Crystal record: SrCa2WN4 (Pmn21)

The starting structure is a calculated one from the Alexandria database (agm004782173).

The geometry is from HSE06 (VASP, 520 eV cutoff) under symmetry constraints. Values from r2SCAN (VASP) and the machine-learned potential PET-MAD-S 1.6 follow a separate relaxation.

Computing times, on virtual CPUs of a shared Intel Xeon server
Method | k-points | One run
HSE06 (VASP) | 2×2×3 | 8.8 min on 16 CPUs
r2SCAN (VASP) | 4×4×5 | 3.3 min on 6 CPUs
mBJ (VASP) | 4×4×5 | 43 min on 2 CPUs
TASK (VASP) | 4×4×5 | 34 min on 2 CPUs
r2SCANh (VASP) | 2×3×3 | 5.1 min on 16 CPUs
PET-MAD-S 1.6 | n/a | under 1 s on 1 CPU
One run is the wall time to compute the 16-atom cell from scratch, at fixed geometry with those k-points, plus any analysis of its bands, orbitals and charges, which differs between methods. Semilocal runs correct the energies, forces and stresses of HSE06 (VASP) for a coarse k-mesh, and a single run's time leaves them out.

Spin-orbit coupling is left out of the properties listed below, though the crystal holds W. Optical values are for the mean permittivity over polarisations, from direct transitions, broadened by 0.1 eV or more, and lack excitons, local fields and phonons. They have a k-mesh of their own (6×6×8), which can leave them a few per cent off. For HSE06 they come from its own bands, often on a coarser mesh. The onset of absorption is not the band gap. In tests on known crystals, it was typically 23% too low in PBEsol and 8% too low in r2SCAN, but 9% too high with the hybrid HSE06. In tests on transparent crystals, the index at 589 nm was typically 11% too high in PBEsol and 6% too high in r2SCAN, and 3 or 4% off with the hybrid HSE06. The HSE06 k-mesh is coarse, which can put its gap about 0.1 eV off.

Property | HSE06 | r2SCAN | PET-MAD-S 1.6
Band gap (eV) | 3.74 | 3.07 | n/a
Formation energy (eV/atom) | −1.071 | −1.256 | −1.258
Volume per atom (Å³) | 17.60 | 17.64 | 17.52
Onset of strong absorption (10 per μm), in eV | 4.39 | 3.65 | n/a
Reflectance at 589 nm (%) | 14.3 | 17.3 | n/a
Refractive index at 589 nm | 2.22 | 2.42 | n/a

In HSE06 the gap is nearly direct; the valence edge is mainly N p. Local-orbital vdW-DF2 in the program SIESTA disagrees on the formation energy, giving −1.576 eV/atom.

At 0 K, PET-MAD-S 1.6 finds no imaginary vibration in a supercell of 64 atoms.

The crystal is orthorhombic (Pmn21). Its primitive cell in POSCAR format:
SrCa2WN4
1.0
7.7613 0 0
0 6.4836 0
0 0 5.5976
N Ca Sr W
8 4 2 2
Direct
0 0.8988 0.4669
0.5 0.1012 0.9669
0 0.2037 0.861
0.5 0.7963 0.361
0.2029 0.3167 0.4296
0.2971 0.6833 0.9296
0.7971 0.3167 0.4296
0.7029 0.6833 0.9296
0.245 0.6728 0.5072
0.255 0.3272 0.0072
0.755 0.6728 0.5072
0.745 0.3272 0.0072
0 0.848 0.9986
0.5 0.152 0.4986
0 0.185 0.5319
0.5 0.815 0.0319

Sr has 5 N at 2.43 to 2.99 Å; Ca has 4 N at 2.29 to 2.41 Å; W has 4 N at 1.85 to 1.89 Å.